Relaxed structures: InAlPSb

In InAlPSb, a fraction x of the In atoms was replaced by Ga. Every composition used one cell of 8 atoms with 2 of these sites, and the atoms and the lattice relaxed.

InAlPSb (P2221), relaxed in PBEsol+D3(BJ)+SOC (our DFT code):
{"group": "P222_1", "cell": {"a": 5.924, "b": 5.949, "c": 5.927}, "sites": [["Al", "2c", 0, 0.2837, 0.25], ["In", "2d", 0.5, 0.2699, 0.75], ["P", "2b", 0.2327, 0.5, 0.5], ["Sb", "2a", 0.2256, 0, 0]]}

InAlPSb (P2221), relaxed in revTPSS (VASP):
{"group": "P222_1", "cell": {"a": 6.024, "b": 6.026, "c": 6.009}, "sites": [["Al", "2c", 0, 0.2835, 0.25], ["In", "2d", 0.5, 0.2688, 0.75], ["P", "2b", 0.2304, 0.5, 0.5], ["Sb", "2a", 0.2258, 0, 0]]}

InGaAl2P2Sb2 (P2), relaxed in PBEsol (VASP):
{"group": "P2", "cell": {"a": 5.87, "b": 5.921, "c": 5.898, "beta": 90.39}, "sites": [["Al", "1a", 0, 0.2826, 0], ["Al", "1b", 0, 0.7171, 0.5], ["Ga", "1d", 0.5, 0.2702, 0.5], ["In", "1c", 0.5, 0.727, 0], ["P", "2e", 0.2431, 0.4913, 0.2606], ["Sb", "2e", 0.2372, 0.0103, 0.7414]]}

InGaAl2P2Sb2 (P2), relaxed in r2SCAN (our DFT code):
{"group": "P2", "cell": {"a": 5.891, "b": 5.938, "c": 5.914, "beta": 90.38}, "sites": [["Al", "1a", 0, 0.2805, 0], ["Al", "1b", 0, 0.719, 0.5], ["Ga", "1d", 0.5, 0.2706, 0.5], ["In", "1c", 0.5, 0.7264, 0], ["P", "2e", 0.2414, 0.4915, 0.2606], ["Sb", "2e", 0.2379, 0.0103, 0.7415]]}

InGaAl2P2Sb2 (P2), relaxed in PBEsol+D3(BJ)+SOC (our DFT code):
{"group": "P2", "cell": {"a": 5.804, "b": 5.86, "c": 5.837, "beta": 90.42}, "sites": [["Al", "1a", 0, 0.2831, 0], ["Al", "1b", 0, 0.7174, 0.5], ["Ga", "1d", 0.5, 0.2701, 0.5], ["In", "1c", 0.5, 0.7261, 0], ["P", "2e", 0.2433, 0.4912, 0.2611], ["Sb", "2e", 0.2366, 0.0105, 0.7417]]}

InGaAl2P2Sb2 (P2), relaxed in revTPSS (VASP):
{"group": "P2", "cell": {"a": 5.888, "b": 5.937, "c": 5.915, "beta": 90.44}, "sites": [["Al", "1a", 0, 0.2821, 0], ["Al", "1b", 0, 0.718, 0.5], ["Ga", "1d", 0.5, 0.2697, 0.5], ["In", "1c", 0.5, 0.7267, 0], ["P", "2e", 0.2412, 0.4911, 0.2612], ["Sb", "2e", 0.2374, 0.0107, 0.7415]]}

InGaAl2P2Sb2 (P2), relaxed in LDA (CP2K):
{"group": "P2", "cell": {"a": 5.822, "b": 5.868, "c": 5.852, "beta": 90.36}, "sites": [["Al", "1a", 0, 0.2803, 0], ["Al", "1b", 0, 0.7203, 0.5], ["Ga", "1d", 0.5, 0.2702, 0.5], ["In", "1c", 0.5, 0.7262, 0], ["P", "2e", 0.2418, 0.4913, 0.2609], ["Sb", "2e", 0.2378, 0.0102, 0.7419]]}

GaAlPSb (P2221), relaxed in HSE06 (our DFT code):
{"group": "P222_1", "cell": {"a": 5.796, "b": 5.83, "c": 5.803}, "sites": [["Al", "2c", 0, 0.2812, 0.25], ["Ga", "2d", 0.5, 0.2721, 0.75], ["P", "2b", 0.252, 0.5, 0.5], ["Sb", "2a", 0.2462, 0, 0]]}

GaAlPSb (P2221), relaxed in PBEsol+D3(BJ)+SOC (our DFT code):
{"group": "P222_1", "cell": {"a": 5.719, "b": 5.755, "c": 5.728}, "sites": [["Al", "2c", 0, 0.2842, 0.25], ["Ga", "2d", 0.5, 0.2716, 0.75], ["P", "2b", 0.2548, 0.5, 0.5], ["Sb", "2a", 0.2447, 0, 0]]}

GaAlPSb (P2221), relaxed in LDA (CP2K):
{"group": "P222_1", "cell": {"a": 5.732, "b": 5.762, "c": 5.743}, "sites": [["Al", "2c", 0, 0.2811, 0.25], ["Ga", "2d", 0.5, 0.2717, 0.75], ["P", "2b", 0.253, 0.5, 0.5], ["Sb", "2a", 0.2459, 0, 0]]}
